Relaxed structures: In6GaAs7

In In6GaAs7, one As atom in 21 (site 3 of 7) was replaced by P, Se or Te. All runs used one cell of 42 atoms, in which the atoms and the lattice relaxed.

In6GaAs7 (Cm), relaxed in r2SCAN:
{"group": "Cm", "cell": {"a": 7.412, "b": 4.279, "c": 24.565, "beta": 95.77}, "sites": [["As", "2a", 0.0699, 0.5, 0.7098], ["As", "2a", 0.1452, 0, 0.4354], ["As", "2a", 0.2149, 0.5, 0.1448], ["As", "2a", 0.2849, 0, 0.8548], ["As", "2a", 0.355, 0.5, 0.565], ["As", "2a", 0.4299, 0, 0.2898], ["As", "2a", 0.4999, 0.5, 0.9998], ["Ga", "2a", 0.3216, 0.5, 0.4645], ["In", "2a", 0.034, 0.5, 0.6018], ["In", "2a", 0.109, 0, 0.327], ["In", "2a", 0.179, 0.5, 0.0368], ["In", "2a", 0.2489, 0, 0.7468], ["In", "2a", 0.394, 0, 0.1819], ["In", "2a", 0.4639, 0.5, 0.8918]]}

In6GaAs7 (Cm), relaxed in PBEsol:
{"group": "Cm", "cell": {"a": 7.385, "b": 4.262, "c": 24.529, "beta": 95.76}, "sites": [["As", "2a", 0.0698, 0.5, 0.7097], ["As", "2a", 0.1451, 0, 0.4354], ["As", "2a", 0.2148, 0.5, 0.1447], ["As", "2a", 0.2848, 0, 0.8547], ["As", "2a", 0.3549, 0.5, 0.5649], ["As", "2a", 0.4299, 0, 0.2897], ["As", "2a", 0.4999, 0.5, 0.9997], ["Ga", "2a", 0.3215, 0.5, 0.4642], ["In", "2a", 0.034, 0.5, 0.6018], ["In", "2a", 0.1092, 0, 0.3272], ["In", "2a", 0.1791, 0.5, 0.037], ["In", "2a", 0.249, 0, 0.7469], ["In", "2a", 0.3941, 0, 0.1821], ["In", "2a", 0.464, 0.5, 0.8919]]}

In6GaAs7 (Cm), relaxed in r2SCAN+SOC:
{"group": "Cm", "cell": {"a": 7.408, "b": 4.276, "c": 24.615, "beta": 95.76}, "sites": [["As", "2a", 0.0699, 0.5, 0.7097], ["As", "2a", 0.1451, 0, 0.4353], ["As", "2a", 0.2149, 0.5, 0.1447], ["As", "2a", 0.2848, 0, 0.8547], ["As", "2a", 0.3549, 0.5, 0.5649], ["As", "2a", 0.4299, 0, 0.2897], ["As", "2a", 0.4999, 0.5, 0.9997], ["Ga", "2a", 0.3215, 0.5, 0.4644], ["In", "2a", 0.034, 0.5, 0.6018], ["In", "2a", 0.1091, 0, 0.3272], ["In", "2a", 0.179, 0.5, 0.037], ["In", "2a", 0.249, 0, 0.7469], ["In", "2a", 0.394, 0, 0.1821], ["In", "2a", 0.464, 0.5, 0.8919]]}

In6GaAs7 (started in Cm), relaxed in PBE0:
{"group": "R3m", "cell": {"a": 4.27, "c": 73.399}, "sites": [["As", "3a", 0, 0, 0.0001], ["As", "3a", 0, 0, 0.1448], ["As", "3a", 0, 0, 0.2851], ["As", "3a", 0, 0, 0.4299], ["As", "3a", 0, 0, 0.5702], ["As", "3a", 0, 0, 0.715], ["As", "3a", 0, 0, 0.8551], ["Ga", "3a", 0, 0, 0.1783], ["In", "3a", 0, 0, 0.036], ["In", "3a", 0, 0, 0.321], ["In", "3a", 0, 0, 0.4659], ["In", "3a", 0, 0, 0.6061], ["In", "3a", 0, 0, 0.7509], ["In", "3a", 0, 0, 0.8912]]}

In6GaAs7 (started in Cm), relaxed in HSE06:
{"group": "R3m", "cell": {"a": 4.275, "c": 73.456}, "sites": [["As", "3a", 0, 0, 0.0001], ["As", "3a", 0, 0, 0.1448], ["As", "3a", 0, 0, 0.2851], ["As", "3a", 0, 0, 0.4299], ["As", "3a", 0, 0, 0.5702], ["As", "3a", 0, 0, 0.715], ["As", "3a", 0, 0, 0.8551], ["Ga", "3a", 0, 0, 0.1783], ["In", "3a", 0, 0, 0.036], ["In", "3a", 0, 0, 0.3211], ["In", "3a", 0, 0, 0.4659], ["In", "3a", 0, 0, 0.6061], ["In", "3a", 0, 0, 0.7509], ["In", "3a", 0, 0, 0.8912]]}

P substituting for As (site 3 of 7) in In6GaAs7 (Cm), 1 in 21, relaxed in r2SCAN:
42
Lattice="6.4073 -3.6993 0.0001 -6.4068 -3.6984 0 2.1355 -1.2329 -24.4" pbc="T T T"
In -4.271 -4.93 -21.77
In -0.001 -4.933 -21.77
In 4.273 -4.933 -21.77
As -2.135 -3.699 -20.859
As 2.136 -3.699 -20.863
As 6.407 -3.7 -20.859
In -2.135 -3.698 -18.222
In 2.135 -3.698 -18.224
In 6.407 -3.7 -18.221
As 2.136 -6.164 -17.316
As 0.001 -2.466 -17.31
As 4.271 -2.466 -17.316
In 2.136 -6.164 -14.678
In 0 -2.466 -14.67
In 4.271 -2.466 -14.678
As -4.269 -4.93 -13.773
As 0 -4.935 -13.773
As 4.269 -4.931 -13.773
Ga 0 -4.932 -11.318
Ga 4.271 -4.932 -11.318
Ga 2.135 -1.233 -11.318
As -2.13 -3.695 -10.601
As 2.13 -3.696 -10.601
As 6.407 -3.705 -10.601
In 6.407 -3.753 -7.95
In -2.09 -3.672 -7.95
In 2.089 -3.672 -7.95
As 2.136 -6.165 -7.076
P 0 -2.466 -7.071
As 4.271 -2.466 -7.076
In 0 -2.466 -4.502
In 2.136 -6.165 -4.444
In 4.271 -2.466 -4.444
As 0.001 -4.921 -3.554
As 4.282 -4.938 -3.554
As 2.126 -1.239 -3.554
In 0 -4.924 -0.917
In 4.278 -4.936 -0.917
In 2.129 -1.237 -0.917
As 0.001 -7.392 -0.007
As -2.14 -3.702 -0.007
As 2.141 -3.702 -0.007

P substituting for As (site 3 of 7) in In6GaAs7 (Cm), 1 in 21, relaxed in PBEsol:
42
Lattice="6.3846 -3.6861 0.0002 -6.3831 -3.6836 -0.0001 2.1276 -1.2284 -24.3664" pbc="T T T"
In -4.255 -4.91 -21.744
In -0.001 -4.914 -21.744
In 4.257 -4.914 -21.744
As -2.127 -3.684 -20.828
As 2.128 -3.685 -20.832
As 6.385 -3.687 -20.827
In -2.127 -3.683 -18.197
In 2.127 -3.684 -18.2
In 6.384 -3.687 -18.196
As 2.129 -6.141 -17.289
As 0.001 -2.457 -17.281
As 4.256 -2.458 -17.289
In 2.129 -6.141 -14.657
In 4.255 -2.457 -14.657
In 0 -2.456 -14.647
As -4.252 -4.91 -13.747
As 0.001 -4.917 -13.747
As 4.254 -4.912 -13.747
Ga 0 -4.913 -11.291
Ga 4.256 -4.913 -11.291
Ga 2.128 -1.228 -11.291
As -2.122 -3.681 -10.584
As 2.123 -3.682 -10.584
As 6.384 -3.692 -10.584
In -2.08 -3.656 -7.943
In 2.08 -3.657 -7.943
In 6.384 -3.741 -7.943
As 2.129 -6.142 -7.067
P 0 -2.457 -7.063
As 4.256 -2.457 -7.067
In 0 -2.456 -4.509
In 2.129 -6.142 -4.446
In 4.256 -2.457 -4.446
As 0.001 -4.901 -3.55
As 2.118 -1.235 -3.55
As 4.268 -4.921 -3.55
In 0.001 -4.904 -0.923
In 4.264 -4.918 -0.923
In 2.12 -1.233 -0.923
As 0.002 -7.363 -0.007
As -2.132 -3.688 -0.007
As 2.134 -3.689 -0.007

P substituting for As (site 3 of 7) in In6GaAs7 (Cm), 1 in 21, relaxed in r2SCAN+SOC:
42
Lattice="6.4057 -3.6983 0.0001 -6.4049 -3.6969 -0.0001 2.1349 -1.2326 -24.4361" pbc="T T T"
In -4.27 -4.928 -21.805
In -0.001 -4.931 -21.805
In 4.271 -4.931 -21.805
As -2.134 -3.697 -20.889
As 2.135 -3.698 -20.892
As 6.406 -3.699 -20.888
In 2.134 -3.697 -18.251
In -2.134 -3.697 -18.248
In 6.405 -3.699 -18.248
As 2.136 -6.162 -17.339
As 0.001 -2.465 -17.333
As 4.27 -2.466 -17.339
In 2.135 -6.162 -14.698
In 0 -2.465 -14.69
In 4.27 -2.465 -14.698
As -4.267 -4.928 -13.788
As 0 -4.933 -13.788
As 4.268 -4.929 -13.788
Ga 0 -4.93 -11.328
Ga 4.27 -4.93 -11.328
Ga 2.135 -1.232 -11.328
As -2.129 -3.694 -10.614
As 2.13 -3.695 -10.614
As 6.406 -3.704 -10.614
In 6.405 -3.752 -7.966
In -2.089 -3.67 -7.966
In 2.089 -3.671 -7.966
As 2.136 -6.163 -7.087
P 0 -2.465 -7.082
As 4.27 -2.466 -7.087
In 2.136 -6.163 -4.458
In 0 -2.465 -4.516
In 4.27 -2.466 -4.458
As 0.001 -4.919 -3.56
As 4.281 -4.936 -3.56
As 2.126 -1.239 -3.56
In 0 -4.922 -0.924
In 4.277 -4.934 -0.923
In 2.128 -1.236 -0.924
As 0.001 -7.39 -0.007
As -2.139 -3.7 -0.007
As 2.14 -3.701 -0.007

P substituting for As (site 3 of 7) in In6GaAs7 (Cm), 1 in 21, relaxed in PBE0:
42
Lattice="6.3954 -3.6924 -0.0001 -6.3953 -3.6922 0.0001 2.1321 -1.231 -24.4259" pbc="T T T"
In -4.263 -4.922 -21.795
In -0.001 -4.924 -21.796
In 4.265 -4.924 -21.796
As -2.131 -3.692 -20.884
As 2.132 -3.692 -20.888
As 6.396 -3.693 -20.884
In 2.131 -3.692 -18.25
In -2.131 -3.692 -18.247
In 6.396 -3.694 -18.247
As 2.132 -6.154 -17.34
As 0.001 -2.462 -17.335
As 4.264 -2.462 -17.34
In 2.132 -6.153 -14.704
In 0 -2.462 -14.696
In 4.263 -2.462 -14.704
As -4.261 -4.921 -13.797
As 0 -4.926 -13.797
As 4.261 -4.922 -13.797
Ga 0 -4.923 -11.337
Ga 4.264 -4.923 -11.337
Ga 2.132 -1.231 -11.337
As -2.126 -3.689 -10.596
As 2.127 -3.689 -10.596
As 6.396 -3.699 -10.596
In -2.085 -3.665 -7.947
In 2.085 -3.665 -7.947
In 6.396 -3.746 -7.947
As 2.132 -6.154 -7.075
P 0 -2.462 -7.073
As 4.264 -2.462 -7.075
In 0 -2.462 -4.505
In 2.132 -6.154 -4.443
In 4.264 -2.462 -4.443
As 0 -4.911 -3.554
As 4.274 -4.929 -3.554
As 2.122 -1.237 -3.554
In 0 -4.915 -0.917
In 4.27 -4.927 -0.917
In 2.125 -1.235 -0.917
As 0 -7.379 -0.007
As -2.136 -3.695 -0.007
As 2.137 -3.695 -0.007

P substituting for As (site 3 of 7) in In6GaAs7 (Cm), 1 in 21, relaxed in HSE06:
42
Lattice="6.4029 -3.6967 -0.0001 -6.4028 -3.6966 0.0001 2.1346 -1.2324 -24.4487" pbc="T T T"
In -4.268 -4.928 -21.816
In -0.001 -4.93 -21.816
In 4.27 -4.93 -21.816
As -2.134 -3.697 -20.904
As 2.134 -3.697 -20.908
As 6.403 -3.697 -20.904
In -2.133 -3.696 -18.264
In 2.134 -3.696 -18.267
In 6.403 -3.698 -18.264
As 2.135 -6.161 -17.356
As 0.001 -2.465 -17.351
As 4.268 -2.465 -17.356
In 2.134 -6.161 -14.718
In 0 -2.465 -14.71
In 4.268 -2.465 -14.718
As -4.266 -4.927 -13.81
As 0 -4.932 -13.81
As 4.266 -4.928 -13.81
Ga 0 -4.929 -11.347
Ga 4.269 -4.929 -11.347
Ga 2.134 -1.232 -11.347
As -2.129 -3.694 -10.606
As 2.129 -3.694 -10.606
As 6.403 -3.703 -10.606
In 6.403 -3.751 -7.954
In -2.088 -3.67 -7.954
In 2.088 -3.67 -7.954
As 2.135 -6.161 -7.082
P 0 -2.465 -7.079
As 4.269 -2.465 -7.082
In 0 -2.464 -4.509
In 2.134 -6.161 -4.447
In 4.269 -2.465 -4.447
As 0 -4.917 -3.558
As 4.279 -4.935 -3.558
As 2.124 -1.238 -3.558
In 0 -4.921 -0.918
In 4.275 -4.933 -0.917
In 2.128 -1.236 -0.918
As 0 -7.388 -0.007
As -2.139 -3.7 -0.007
As 2.139 -3.699 -0.007

Se substituting for As (site 3 of 7) in In6GaAs7 (Cm), 1 in 21, relaxed in r2SCAN:
42
Lattice="6.4313 -3.7131 0.0102 -6.4466 -3.7396 -0.0051 2.1146 -1.2209 -24.4649" pbc="T T T"
As -0.039 -4.95 -24.455
As 4.252 -4.942 -24.45
As 2.114 -1.222 -24.455
In -0.031 -4.956 -21.802
In 4.262 -4.948 -21.797
In 2.122 -1.226 -21.802
As -2.181 -3.715 -20.916
As 2.113 -3.707 -20.911
As 6.404 -3.697 -20.906
In -2.174 -3.719 -18.269
In 2.119 -3.71 -18.264
In 6.411 -3.702 -18.259
As 2.108 -6.192 -17.365
As -0.031 -2.469 -17.371
As 4.262 -2.46 -17.365
In 2.116 -6.197 -14.724
In -0.022 -2.474 -14.728
In 4.271 -2.465 -14.724
As -0.032 -4.956 -13.83
As 4.259 -4.946 -13.824
As 2.122 -1.225 -13.83
Ga -4.308 -4.967 -11.38
Ga -0.022 -4.969 -11.375
Ga 4.265 -4.949 -11.37
As -2.162 -3.711 -10.687
As 2.109 -3.705 -10.682
As 6.41 -3.716 -10.677
In -0.022 -7.37 -8.056
In -2.229 -3.766 -8.061
In 2.208 -3.762 -8.058
As -2.171 -6.206 -7.07
As 2.12 -6.2 -7.064
Se -0.013 -2.479 -7.094
In 2.132 -6.205 -4.411
In 4.285 -2.474 -4.411
In -0.004 -2.485 -4.331
As -4.298 -4.965 -3.538
As -0.018 -4.978 -3.533
As 4.265 -4.95 -3.531
In -4.297 -4.98 -0.877
In -0.005 -4.972 -0.872
In 4.287 -4.962 -0.869

Se substituting for As (site 3 of 7) in In6GaAs7 (Cm), 1 in 21, relaxed in PBEsol:
42
Lattice="6.4087 -3.7001 0.0111 -6.4238 -3.7262 -0.0055 2.1045 -1.215 -24.3679" pbc="T T T"
As -0.043 -4.931 -24.359
As 4.234 -4.923 -24.354
As 2.103 -1.215 -24.359
In -0.033 -4.937 -21.717
In 4.245 -4.929 -21.712
In 2.112 -1.22 -21.717
As -2.176 -3.701 -20.834
As 2.104 -3.693 -20.829
As 6.379 -3.683 -20.823
In -2.167 -3.705 -18.198
In 2.109 -3.696 -18.193
In 6.387 -3.688 -18.187
As 2.099 -6.169 -17.297
As -0.033 -2.459 -17.301
As 4.245 -2.451 -17.297
In 2.108 -6.174 -14.666
In -0.022 -2.465 -14.668
In 4.255 -2.456 -14.666
As -4.309 -4.946 -13.781
As -0.033 -4.939 -13.775
As 4.243 -4.928 -13.769
Ga -0.022 -4.953 -11.322
Ga -4.292 -4.948 -11.328
Ga 4.247 -4.931 -11.317
As -2.154 -3.697 -10.648
As 2.1 -3.691 -10.642
As 6.388 -3.704 -10.637
In -0.023 -7.347 -8.023
In -2.219 -3.751 -8.028
In 2.197 -3.747 -8.024
Se -0.014 -2.47 -7.065
As -2.164 -6.183 -7.038
As 2.112 -6.178 -7.032
In 2.123 -6.182 -4.39
In 4.269 -2.465 -4.39
In -0.005 -2.475 -4.318
As -0.019 -4.96 -3.519
As -4.285 -4.947 -3.525
As 4.249 -4.932 -3.516
In -0.006 -4.953 -0.87
In 4.273 -4.945 -0.867
In 2.14 -1.236 -0.87

Se substituting for As (site 3 of 7) in In6GaAs7 (Cm), 1 in 21, relaxed in r2SCAN+SOC:
42
Lattice="6.4295 -3.7121 0.0102 -6.4448 -3.7385 -0.0051 2.1141 -1.2206 -24.4579" pbc="T T T"
As -0.038 -4.949 -24.448
As 4.251 -4.941 -24.443
As 2.113 -1.222 -24.448
In -0.031 -4.954 -21.796
In 4.261 -4.947 -21.791
In 2.122 -1.226 -21.796
As -2.18 -3.714 -20.911
As 2.113 -3.706 -20.905
As 6.403 -3.696 -20.9
In -2.173 -3.718 -18.264
In 2.118 -3.709 -18.259
In 6.41 -3.701 -18.254
As 2.107 -6.19 -17.361
As -0.031 -2.468 -17.367
As 4.261 -2.459 -17.361
In 2.116 -6.195 -14.72
In -0.022 -2.474 -14.724
In 4.269 -2.464 -14.72
As -0.032 -4.955 -13.827
As 4.258 -4.945 -13.821
As 2.121 -1.224 -13.827
Ga -4.307 -4.966 -11.376
Ga -0.022 -4.967 -11.371
Ga 4.264 -4.948 -11.366
As -2.161 -3.71 -10.684
As 2.109 -3.704 -10.678
As 6.409 -3.715 -10.673
In -0.022 -7.368 -8.054
In -2.229 -3.765 -8.059
In 2.208 -3.761 -8.055
As -2.171 -6.204 -7.067
As 2.119 -6.198 -7.062
Se -0.013 -2.479 -7.092
In 2.131 -6.203 -4.41
In 4.284 -2.474 -4.41
In -0.004 -2.484 -4.329
As -4.297 -4.964 -3.537
As -0.018 -4.977 -3.532
As 4.264 -4.948 -3.53
In -4.295 -4.978 -0.877
In -0.005 -4.971 -0.872
In 4.286 -4.961 -0.869

Se substituting for As (site 3 of 7) in In6GaAs7 (Cm), 1 in 21, relaxed in HSE06:
42
Lattice="6.4507 -3.7243 -0.0026 -6.4469 -3.7179 0.0013 2.1575 -1.2457 -24.5234" pbc="T T T"
As 0.011 -4.967 -24.512
As 4.31 -4.969 -24.513
As 2.159 -1.247 -24.512
In 0.008 -4.965 -21.857
In 4.307 -4.967 -21.858
In 2.156 -1.244 -21.857
As -2.141 -3.724 -20.966
As 2.158 -3.726 -20.967
As 6.458 -3.729 -20.968
In -2.143 -3.722 -18.316
In 2.155 -3.724 -18.318
In 6.455 -3.727 -18.319
As 2.158 -6.206 -17.424
As 0.007 -2.484 -17.42
As 4.306 -2.486 -17.424
In 2.156 -6.205 -14.781
In 0.005 -2.483 -14.776
In 4.304 -2.485 -14.781
As -4.291 -4.962 -13.878
As 0.008 -4.966 -13.879
As 4.305 -4.966 -13.881
Ga -4.287 -4.957 -11.412
Ga 0.005 -4.971 -11.413
Ga 4.297 -4.961 -11.415
As -2.133 -3.717 -10.7
As 2.145 -3.718 -10.701
As 6.455 -3.739 -10.702
In 0.005 -7.359 -8.076
In -2.219 -3.763 -8.075
In 2.223 -3.764 -8.076
As 2.156 -6.204 -7.072
Se 0.003 -2.482 -7.096
As 4.303 -2.485 -7.072
In 2.154 -6.204 -4.417
In 4.302 -2.484 -4.417
In 0.002 -2.481 -4.332
As -4.284 -4.955 -3.538
As 0.005 -4.975 -3.539
As 4.293 -4.959 -3.539
In 0.003 -4.961 -0.87
In 4.302 -4.964 -0.871
In 2.15 -1.242 -0.87

Te substituting for As (site 3 of 7) in In6GaAs7 (Cm), 1 in 21, relaxed in r2SCAN:
42
Lattice="6.4451 -3.7211 0.0135 -6.4661 -3.7574 -0.0068 2.1098 -1.2181 -24.556" pbc="T T T"
As -0.044 -4.959 -24.521
As 4.243 -4.946 -24.514
As 2.11 -1.228 -24.521
In -0.04 -4.969 -21.867
In 4.26 -4.957 -21.861
In 2.121 -1.226 -21.867
As -2.198 -3.725 -20.99
As 2.106 -3.713 -20.979
As 6.41 -3.701 -20.977
In -0.048 -7.462 -18.335
In -2.19 -3.73 -18.342
In 2.116 -3.718 -18.332
As -0.042 -2.473 -17.451
As 2.1 -6.207 -17.44
As 4.262 -2.46 -17.44
In 2.112 -6.213 -14.797
In -0.031 -2.479 -14.811
In 4.274 -2.467 -14.797
As -0.044 -4.965 -13.913
As 4.262 -4.958 -13.907
As 2.115 -1.225 -13.913
Ga -4.325 -4.986 -11.466
Ga -0.028 -4.985 -11.459
Ga 4.269 -4.962 -11.452
As -0.045 -7.459 -10.768
As -2.191 -3.734 -10.775
As 2.117 -3.719 -10.767
In -0.03 -7.272 -8.152
In -2.346 -3.841 -8.159
In 2.307 -3.829 -8.152
As 2.118 -6.215 -7.071
Te -0.026 -2.482 -7.099
As 4.279 -2.472 -7.071
In 2.137 -6.228 -4.394
In 4.3 -2.482 -4.394
In -0.005 -2.494 -4.184
As -4.296 -4.979 -3.509
As -0.02 -5.014 -3.503
As 4.255 -4.954 -3.495
In -4.297 -4.995 -0.841
In -0.006 -5.004 -0.834
In 4.285 -4.971 -0.827

Te substituting for As (site 3 of 7) in In6GaAs7 (Cm), 1 in 21, relaxed in PBEsol:
42
Lattice="6.4232 -3.7085 0.0142 -6.443 -3.7427 -0.0071 2.1006 -1.2128 -24.4504" pbc="T T T"
As -0.047 -4.938 -24.417
As 4.225 -4.927 -24.41
As 2.099 -1.222 -24.417
In -0.041 -4.949 -21.775
In 4.244 -4.938 -21.768
In 2.111 -1.221 -21.775
As -2.192 -3.71 -20.902
As 2.097 -3.698 -20.889
As 6.386 -3.687 -20.888
In -0.047 -7.434 -18.257
In -2.183 -3.716 -18.264
In 2.108 -3.705 -18.253
As 2.093 -6.184 -17.365
As -0.042 -2.463 -17.378
As 4.247 -2.452 -17.365
In 2.106 -6.191 -14.732
In -0.03 -2.47 -14.748
In 4.26 -2.459 -14.732
As -0.043 -4.946 -13.853
As 2.108 -1.221 -13.853
As 4.249 -4.941 -13.846
Ga -4.31 -4.966 -11.409
Ga -0.028 -4.967 -11.402
Ga 4.254 -4.943 -11.394
As -0.044 -7.435 -10.724
As -2.181 -3.718 -10.731
As 2.109 -3.705 -10.722
In -0.03 -7.25 -8.113
In -2.333 -3.823 -8.12
In 2.294 -3.812 -8.113
Te -0.026 -2.472 -7.068
As 2.11 -6.192 -7.038
As 4.264 -2.463 -7.038
In 2.129 -6.204 -4.375
In 4.283 -2.473 -4.375
In -0.007 -2.484 -4.172
As -4.281 -4.958 -3.495
As -0.02 -4.996 -3.488
As 4.239 -4.935 -3.48
In -4.284 -4.976 -0.839
In -0.007 -4.985 -0.832
In 4.27 -4.953 -0.825

Te substituting for As (site 3 of 7) in In6GaAs7 (Cm), 1 in 21, relaxed in r2SCAN+SOC:
42
Lattice="6.4431 -3.7199 0.0137 -6.4642 -3.7565 -0.0068 2.1087 -1.2174 -24.5501" pbc="T T T"
As -0.045 -4.957 -24.515
As 4.241 -4.945 -24.508
As 2.109 -1.227 -24.515
In -0.041 -4.967 -21.862
In 4.259 -4.955 -21.855
In 2.12 -1.226 -21.862
As -2.198 -3.724 -20.985
As 2.105 -3.711 -20.974
As 6.408 -3.699 -20.972
In -0.048 -7.46 -18.331
In -2.19 -3.729 -18.338
In 2.115 -3.717 -18.327
As 2.099 -6.204 -17.436
As -0.042 -2.472 -17.447
As 4.261 -2.459 -17.436
In 2.11 -6.211 -14.794
In -0.032 -2.478 -14.808
In 4.272 -2.466 -14.794
As -0.045 -4.963 -13.911
As 4.26 -4.956 -13.904
As 2.114 -1.224 -13.911
Ga -4.324 -4.984 -11.464
Ga -0.029 -4.984 -11.457
Ga 4.267 -4.96 -11.449
As -0.046 -7.457 -10.765
As -2.191 -3.733 -10.772
As 2.116 -3.718 -10.764
In -2.346 -3.84 -8.157
In 2.306 -3.828 -8.15
In -0.03 -7.269 -8.15
As 2.117 -6.213 -7.069
Te -0.027 -2.481 -7.097
As 4.277 -2.471 -7.069
In 2.137 -6.226 -4.393
In 4.298 -2.482 -4.393
In -0.005 -2.493 -4.182
As -4.294 -4.977 -3.508
As -0.019 -5.013 -3.501
As 4.254 -4.952 -3.493
In -4.296 -4.994 -0.84
In -0.006 -5.003 -0.834
In 4.284 -4.969 -0.826

Te substituting for As (site 3 of 7) in In6GaAs7 (Cm), 1 in 21, relaxed in HSE06:
42
Lattice="6.4705 -3.7357 -0.0022 -6.467 -3.7298 0.0011 2.1631 -1.2489 -24.602" pbc="T T T"
As 0.018 -4.977 -24.566
As 4.315 -4.979 -24.567
As 2.165 -1.259 -24.566
In 0.009 -4.979 -21.909
In 4.318 -4.981 -21.91
In 2.161 -1.25 -21.909
As -2.149 -3.735 -21.027
As 2.164 -3.737 -21.023
As 6.477 -3.739 -21.029
In 0.007 -7.466 -18.377
In -2.152 -3.734 -18.376
In 2.162 -3.736 -18.373
As 2.164 -6.226 -17.487
As 0.005 -2.491 -17.491
As 4.319 -2.493 -17.487
In 2.161 -6.224 -14.84
In 0.003 -2.49 -14.846
In 4.316 -2.492 -14.84
As 0.006 -4.976 -13.951
As 4.321 -4.983 -13.952
As 2.158 -1.249 -13.951
Ga -4.302 -4.972 -11.483
Ga 0.004 -4.986 -11.484
Ga 4.31 -4.976 -11.485
As 0.006 -7.466 -10.782
As -2.152 -3.734 -10.781
As 2.163 -3.737 -10.782
In 0.005 -7.268 -8.168
In -2.325 -3.831 -8.167
In 2.33 -3.833 -8.167
As 2.161 -6.224 -7.09
Te 0.004 -2.49 -7.109
As 4.316 -2.492 -7.09
In 2.16 -6.223 -4.414
In 4.315 -2.491 -4.414
In 0.003 -2.489 -4.203
As -4.281 -4.961 -3.505
As 0.005 -5.01 -3.506
As 4.291 -4.965 -3.508
In -4.298 -4.969 -0.833
In 0.003 -4.991 -0.834
In 4.304 -4.973 -0.836
